Relaxed structures: HgZn3Se4

In HgZn3Se4, one Se atom in 16 (site 1 of 3) was replaced by P or Cl. All runs used one cell of 32 atoms, in which the atoms and the lattice relaxed.

HgZn3Se4 (Pmn21), relaxed in r2SCAN (our DFT code):
{"group": "Pmn2_1", "cell": {"a": 8.168, "b": 7.071, "c": 6.719}, "sites": [["Hg", "2a", 0, 0.835, 0.0011], ["Se", "2a", 0, 0.1892, 0.862], ["Se", "2a", 0, 0.839, 0.3969], ["Se", "4b", 0.2363, 0.3422, 0.3604], ["Zn", "2a", 0, 0.1738, 0.4964], ["Zn", "4b", 0.2495, 0.6643, 0.4945]]}

HgZn3Se4 (Pmn21), relaxed in PBEsol (our DFT code):
{"group": "Pmn2_1", "cell": {"a": 8.116, "b": 7.027, "c": 6.674}, "sites": [["Hg", "2a", 0, 0.8347, 0.0004], ["Se", "2a", 0, 0.1883, 0.8625], ["Se", "2a", 0, 0.8388, 0.3959], ["Se", "4b", 0.2367, 0.342, 0.3608], ["Zn", "2a", 0, 0.1733, 0.4965], ["Zn", "4b", 0.2494, 0.6645, 0.4945]]}

HgZn3Se4 (Pmn21), relaxed in optPBE-vdW (VASP):
{"group": "Pmn2_1", "cell": {"a": 8.31, "b": 7.195, "c": 6.846}, "sites": [["Hg", "2a", 0, 0.8347, 0.0016], ["Se", "2a", 0, 0.1892, 0.8617], ["Se", "2a", 0, 0.8396, 0.3975], ["Se", "4b", 0.2361, 0.3427, 0.36], ["Zn", "2a", 0, 0.1747, 0.4965], ["Zn", "4b", 0.2495, 0.6647, 0.4944]]}

P substituting for Se (site 1 of 3) in HgZn3Se4 (Pmn21), 1 in 16, relaxed in r2SCAN (our DFT code):
32
Lattice="0 7.0415 6.7319 0 -7.0444 6.7349 8.1013 0.0015 -6.7334" pbc="T T T"
Se 6.177 2.431 -2.416
Zn 6.103 -4.693 0.049
Zn 4.031 -1.232 0.027
Zn 6.07 2.391 0.044
Se 4.051 1.135 0.711
Se 2.092 -2.384 0.961
Se 5.953 -2.422 0.952
Se 6.009 4.659 0.959
Hg 4.044 -5.887 3.374
Zn 2.02 -2.369 3.406
Zn 6.179 -2.309 3.42
Zn 0 1.234 3.401
Hg 4.057 1.156 3.372
Zn 1.923 4.734 3.419
Zn 6.082 4.674 3.405
Se 0 -1.127 4.095
Se 1.895 -4.637 4.321
Se 4.067 -1.343 4.305
Se 1.924 2.43 4.318
Se 6.206 2.406 4.319
Se 4.035 5.7 4.304
Hg 0 5.865 6.406
Hg 0 -1.158 6.75
Zn 1.998 -4.694 6.782
Zn 4.07 -1.233 6.76
Zn 2.031 2.39 6.778
Se 4.051 1.134 7.445
Se 0 -5.774 7.689
Se 2.148 -2.423 7.685
Se 0 1.341 7.674
Zn 0 1.107 10.143
P 0 -1.133 10.724

P substituting for Se (site 1 of 3) in HgZn3Se4 (Pmn21), 1 in 16, relaxed in PBEsol (our DFT code):
32
Lattice="0 6.9945 6.6868 0 -6.9957 6.688 8.0524 0.0006 -6.6874" pbc="T T T"
Se 6.136 2.412 -2.403
Zn 6.064 -4.661 0.044
Zn 4.008 -1.22 0.024
Zn 6.033 2.374 0.042
Se 4.026 1.13 0.713
Se 2.073 -2.363 0.948
Se 5.92 -2.403 0.944
Se 5.979 4.632 0.947
Hg 4.019 -5.847 3.354
Zn 2.007 -2.351 3.381
Zn 6.141 -2.292 3.397
Hg 4.034 1.148 3.354
Zn 0 1.221 3.381
Zn 6.045 4.644 3.38
Zn 1.912 4.703 3.396
Se 0 -1.123 4.074
Se 1.884 -4.608 4.286
Se 4.042 -1.331 4.271
Se 1.917 2.412 4.284
Se 6.168 2.387 4.285
Se 4.01 5.664 4.27
Hg 0 5.836 6.383
Zn 1.988 -4.661 6.732
Hg 0 -1.152 6.71
Zn 4.045 -1.22 6.711
Zn 2.02 2.373 6.729
Se 4.027 1.13 7.4
Se 0 -5.738 7.634
Se 2.133 -2.404 7.632
Se 0 1.329 7.619
Zn 0 1.097 10.071
P 0 -1.128 10.66

P substituting for Se (site 1 of 3) in HgZn3Se4 (Pmn21), 1 in 16, relaxed in optPBE-vdW (VASP):
32
Lattice="0 7.1671 6.8592 0 -7.1697 6.8618 8.236 0.0013 -6.8605" pbc="T T T"
Se 6.282 2.477 -2.458
Zn 4.097 -1.256 0.029
Zn 6.17 2.435 0.046
Zn 6.208 -4.775 0.052
Se 4.116 1.153 0.723
Se 6.051 -2.467 0.974
Se 2.124 -2.427 0.98
Se 6.112 4.742 0.979
Hg 4.11 -5.994 3.437
Hg 4.126 1.174 3.435
Zn 2.055 -2.411 3.469
Zn 6.285 -2.349 3.486
Zn 0 1.257 3.465
Zn 1.951 4.82 3.485
Zn 6.181 4.757 3.468
Se 0 -1.145 4.167
Se 1.922 -4.717 4.406
Se 4.135 -1.37 4.391
Se 1.954 2.476 4.402
Se 6.314 2.452 4.405
Se 4.101 5.798 4.39
Hg 0 5.972 6.507
Zn 2.028 -4.776 6.913
Zn 4.139 -1.257 6.89
Hg 0 -1.174 6.871
Zn 2.066 2.434 6.907
Se 4.12 1.152 7.584
Se 0 -5.883 7.835
Se 2.185 -2.468 7.835
Se 0 1.369 7.823
Zn 0 1.123 10.335
P 0 -1.151 10.91

P substituting for Se (site 1 of 3) in HgZn3Se4 (Pmn21), 1 in 16, relaxed in HSE06 (our DFT code):
32
Lattice="0 7.0807 6.7436 0 -7.0854 6.7484 8.1606 0.0023 -6.746" pbc="T T T"
Se 6.214 2.434 -2.434
Zn 6.143 -4.719 0.047
Zn 4.064 -1.231 0.03
Zn 6.113 2.396 0.043
Se 4.079 1.147 0.731
Se 2.103 -2.396 0.946
Se 6.011 -2.426 0.943
Se 6.057 4.687 0.944
Hg 4.074 -5.919 3.396
Zn 2.035 -2.381 3.41
Zn 6.221 -2.321 3.432
Zn 0 1.231 3.409
Hg 4.087 1.164 3.394
Zn 6.126 4.703 3.407
Zn 1.94 4.762 3.43
Se 0 -1.143 4.116
Se 1.922 -4.67 4.316
Se 4.092 -1.335 4.303
Se 1.947 2.432 4.312
Se 6.239 2.413 4.314
Se 4.068 5.748 4.3
Hg 0 5.904 6.45
Zn 2.018 -4.722 6.793
Hg 0 -1.167 6.77
Zn 4.096 -1.234 6.776
Zn 2.047 2.394 6.789
Se 4.082 1.145 7.477
Se 0 -5.812 7.691
Se 2.149 -2.428 7.689
Se 0 1.331 7.677
Zn 0 1.111 10.165
P 0 -1.146 10.768

Cl substituting for Se (site 1 of 3) in HgZn3Se4 (Pmn21), 1 in 16, relaxed in r2SCAN (our DFT code):
32
Lattice="0 7.0761 6.7708 0 -7.0754 6.7702 8.1927 -0.0003 -6.7705" pbc="T T T"
Se 6.269 2.448 -2.399
Zn 6.157 -4.709 0.066
Zn 4.053 -1.241 0.054
Zn 6.11 2.388 0.075
Se 4.078 1.128 0.709
Se 6.025 -2.406 0.915
Se 2.207 -2.463 1.023
Se 5.986 4.612 1.023
Zn 6.018 -2.442 3.342
Zn 2.175 4.634 3.342
Hg 4.128 -5.882 3.36
Zn 0 1.246 3.423
Hg 4.065 1.194 3.36
Zn 2.065 -2.398 3.464
Zn 6.127 4.678 3.464
Se 0 -1.142 4.088
Se 1.94 -4.695 4.363
Se 4.112 -1.312 4.354
Se 1.924 2.448 4.372
Se 6.253 2.38 4.363
Se 4.081 5.763 4.355
Hg 0 -1.173 6.746
Zn 2.036 -4.709 6.836
Zn 4.139 -1.241 6.825
Zn 2.082 2.389 6.845
Hg 0 5.901 6.768
Se 4.114 1.128 7.48
Se 2.168 -2.406 7.686
Se 0 1.347 7.677
Se 0 -5.669 7.762
Zn 0 1.348 10.105
Cl 0 -1.137 10.483

Cl substituting for Se (site 1 of 3) in HgZn3Se4 (Pmn21), 1 in 16, relaxed in PBEsol (our DFT code) (doubtful: this method may have relaxed the cell to another structure than the given one):
32
Lattice="0 7.0528 6.7043 0 -7.0565 6.7082 8.1786 0.0019 -6.7063" pbc="T T T"
Se 6.278 2.427 -2.407
Zn 6.106 -4.673 0.033
Zn 4.102 -1.209 0.021
Zn 6.129 2.342 0.044
Se 4.084 1.138 0.685
Se 2.226 -2.454 0.938
Se 6.03 -2.397 0.921
Se 5.952 4.601 0.936
Hg 4.125 -5.862 3.336
Zn 6.038 -2.421 3.346
Zn 0 1.228 3.349
Hg 4.053 1.193 3.334
Zn 2.141 4.634 3.344
Zn 2.06 -2.393 3.396
Zn 6.119 4.662 3.394
Se 0 -1.148 3.999
Se 1.945 -4.67 4.29
Se 4.088 -1.311 4.279
Se 1.901 2.425 4.3
Se 6.234 2.384 4.289
Se 4.091 5.743 4.277
Zn 2.072 -4.675 6.739
Hg 0 -1.181 6.655
Zn 4.077 -1.211 6.727
Zn 2.05 2.34 6.75
Hg 0 5.875 7.128
Se 4.095 1.136 7.392
Se 0 -5.651 7.61
Se 2.149 -2.398 7.628
Se 0 1.313 7.62
Zn 0 1.301 10.044
Cl 0 -1.126 10.636

Cl substituting for Se (site 1 of 3) in HgZn3Se4 (Pmn21), 1 in 16, relaxed in optPBE-vdW (VASP) (doubtful: this method may have relaxed the cell to another structure than the given one):
32
Lattice="0 7.2226 6.8892 0 -7.2255 6.8923 8.3731 0.0015 -6.8908" pbc="T T T"
Se 6.43 2.485 -2.465
Zn 6.252 -4.788 0.03
Zn 4.201 -1.25 0.024
Zn 6.279 2.404 0.046
Se 4.184 1.16 0.691
Se 2.272 -2.509 0.97
Se 6.172 -2.461 0.96
Se 6.101 4.715 0.969
Hg 4.222 -6.008 3.41
Zn 6.15 -2.497 3.436
Hg 4.151 1.216 3.409
Zn 0 1.266 3.439
Zn 2.223 4.727 3.435
Zn 2.104 -2.447 3.492
Zn 6.269 4.777 3.49
Se 0 -1.166 4.111
Se 1.99 -4.776 4.415
Se 4.179 -1.35 4.408
Se 6.383 2.448 4.413
Se 1.943 2.484 4.426
Se 4.194 5.874 4.406
Hg 0 -1.197 6.836
Zn 2.121 -4.789 6.921
Zn 4.172 -1.252 6.915
Zn 2.095 2.402 6.937
Hg 0 6.021 7.263
Se 4.189 1.158 7.582
Se 0 -5.789 7.825
Se 0 1.357 7.846
Se 2.201 -2.463 7.85
Zn 0 1.356 10.326
Cl 0 -1.138 10.934
